Relaxed structures: Sn2Pb2SeTe3

Hydrostatic pressure was applied to Sn2Pb2SeTe3. The atoms and the lattice relaxed at each pressure.

Sn2Pb2SeTe3 (Cmmm), unstable to distortion according to a learned potential, relaxed in TM (VASP):
{"group": "Cmmm", "cell": {"a": 8.912, "b": 12.575, "c": 4.466}, "sites": [["Pb", "4j", 0, 0.2571, 0.5], ["Se", "2c", 0, 0.5, 0.5], ["Sn", "4g", 0.2404, 0.5, 0], ["Te", "2d", 0, 0, 0.5], ["Te", "4e", 0.25, 0.25, 0]]}

Sn2Pb2SeTe3 (Cmmm), unstable to distortion according to a learned potential, relaxed in HSE06 (VASP):
{"group": "Cmmm", "cell": {"a": 9.007, "b": 12.746, "c": 4.513}, "sites": [["Pb", "4j", 0, 0.2572, 0.5], ["Se", "2c", 0, 0.5, 0.5], ["Sn", "4g", 0.2407, 0.5, 0], ["Te", "2d", 0, 0, 0.5], ["Te", "4e", 0.25, 0.25, 0]]}

Sn2Pb2SeTe3 (Cmmm), at 1 GPa, relaxed in r2SCAN (VASP):
{"group": "Cmmm", "cell": {"a": 8.953, "b": 12.627, "c": 4.481}, "sites": [["Pb", "4j", 0, 0.2568, 0.5], ["Se", "2c", 0, 0.5, 0.5], ["Sn", "4g", 0.2401, 0.5, 0], ["Te", "2d", 0, 0, 0.5], ["Te", "4e", 0.25, 0.25, 0]]}

Sn2Pb2SeTe3 (Cmmm), at 1 GPa, relaxed in PBEsol (VASP):
{"group": "Cmmm", "cell": {"a": 8.836, "b": 12.472, "c": 4.423}, "sites": [["Pb", "4j", 0, 0.2566, 0.5], ["Se", "2c", 0, 0.5, 0.5], ["Sn", "4g", 0.2392, 0.5, 0], ["Te", "2d", 0, 0, 0.5], ["Te", "4e", 0.25, 0.25, 0]]}

Sn2Pb2SeTe3 (Cmmm), at 1 GPa, relaxed in TM (VASP):
{"group": "Cmmm", "cell": {"a": 8.847, "b": 12.49, "c": 4.435}, "sites": [["Pb", "4j", 0, 0.2569, 0.5], ["Se", "2c", 0, 0.5, 0.5], ["Sn", "4g", 0.2399, 0.5, 0], ["Te", "2d", 0, 0, 0.5], ["Te", "4e", 0.25, 0.25, 0]]}

Sn2Pb2SeTe3 (Cmmm), at 1 GPa, relaxed in HSE06 (VASP):
{"group": "Cmmm", "cell": {"a": 8.925, "b": 12.595, "c": 4.466}, "sites": [["Pb", "4j", 0, 0.2567, 0.5], ["Se", "2c", 0, 0.5, 0.5], ["Sn", "4g", 0.2402, 0.5, 0], ["Te", "2d", 0, 0, 0.5], ["Te", "4e", 0.25, 0.25, 0]]}

Sn2Pb2SeTe3 (Cmmm), at 2 GPa, relaxed in r2SCAN (VASP):
{"group": "Cmmm", "cell": {"a": 8.894, "b": 12.547, "c": 4.452}, "sites": [["Pb", "4j", 0, 0.2567, 0.5], ["Se", "2c", 0, 0.5, 0.5], ["Sn", "4g", 0.2399, 0.5, 0], ["Te", "2d", 0, 0, 0.5], ["Te", "4e", 0.25, 0.25, 0]]}

Sn2Pb2SeTe3 (Cmmm), at 2 GPa, relaxed in PBEsol (VASP):
{"group": "Cmmm", "cell": {"a": 8.78, "b": 12.397, "c": 4.397}, "sites": [["Pb", "4j", 0, 0.2566, 0.5], ["Se", "2c", 0, 0.5, 0.5], ["Sn", "4g", 0.239, 0.5, 0], ["Te", "2d", 0, 0, 0.5], ["Te", "4e", 0.25, 0.25, 0]]}

Sn2Pb2SeTe3 (Cmmm), at 2 GPa, relaxed in TM (VASP):
{"group": "Cmmm", "cell": {"a": 8.775, "b": 12.417, "c": 4.417}, "sites": [["Pb", "4j", 0, 0.2575, 0.5], ["Se", "2c", 0, 0.5, 0.5], ["Sn", "4g", 0.2412, 0.5, 0], ["Te", "2d", 0, 0, 0.5], ["Te", "4e", 0.25, 0.25, 0]]}

Sn2Pb2SeTe3 (Cmmm), at 2 GPa, relaxed in HSE06 (VASP):
{"group": "Cmmm", "cell": {"a": 8.867, "b": 12.515, "c": 4.437}, "sites": [["Pb", "4j", 0, 0.2566, 0.5], ["Se", "2c", 0, 0.5, 0.5], ["Sn", "4g", 0.2399, 0.5, 0], ["Te", "2d", 0, 0, 0.5], ["Te", "4e", 0.25, 0.25, 0]]}

Sn2Pb2SeTe3 (Cmmm), at 3 GPa, relaxed in r2SCAN (VASP):
{"group": "Cmmm", "cell": {"a": 8.84, "b": 12.473, "c": 4.426}, "sites": [["Pb", "4j", 0, 0.2567, 0.5], ["Se", "2c", 0, 0.5, 0.5], ["Sn", "4g", 0.2398, 0.5, 0], ["Te", "2d", 0, 0, 0.5], ["Te", "4e", 0.25, 0.25, 0]]}

Sn2Pb2SeTe3 (Cmmm), at 3 GPa, relaxed in PBEsol (VASP):
{"group": "Cmmm", "cell": {"a": 8.73, "b": 12.329, "c": 4.372}, "sites": [["Pb", "4j", 0, 0.2566, 0.5], ["Se", "2c", 0, 0.5, 0.5], ["Sn", "4g", 0.2389, 0.5, 0], ["Te", "2d", 0, 0, 0.5], ["Te", "4e", 0.25, 0.25, 0]]}

Sn2Pb2SeTe3 (Cmmm), at 3 GPa, relaxed in TM (VASP):
{"group": "Cmmm", "cell": {"a": 8.727, "b": 12.338, "c": 4.387}, "sites": [["Pb", "4j", 0, 0.2565, 0.5], ["Se", "2c", 0, 0.5, 0.5], ["Sn", "4g", 0.2382, 0.5, 0], ["Te", "2d", 0, 0, 0.5], ["Te", "4e", 0.25, 0.25, 0]]}

Sn2Pb2SeTe3 (Cmmm), at 3 GPa, relaxed in HSE06 (VASP):
{"group": "Cmmm", "cell": {"a": 8.814, "b": 12.441, "c": 4.411}, "sites": [["Pb", "4j", 0, 0.2566, 0.5], ["Se", "2c", 0, 0.5, 0.5], ["Sn", "4g", 0.2397, 0.5, 0], ["Te", "2d", 0, 0, 0.5], ["Te", "4e", 0.25, 0.25, 0]]}
